Relaxed structures: GaS

The crystal structure of GaS was changed from R-3m to zinc blende or rocksalt. The composition was held, and the atoms and the lattice relaxed within each structure's symmetry.

GaS (R-3m), relaxed in PBE+D3(BJ) (ABINIT):
{"group": "R-3m", "cell": {"a": 3.601, "c": 23.072}, "sites": [["Ga", "6c", 0, 0, 0.053], ["S", "6c", 0, 0, 0.2334]]}

GaS (F-43m), unstable to distortion according to a learned potential, relaxed in PBE+D3(BJ) (ABINIT):
{"group": "F-43m", "cell": {"a": 5.828}, "sites": [["Ga", "4a", 0, 0, 0], ["S", "4d", 0.25, 0.25, 0.75]]}
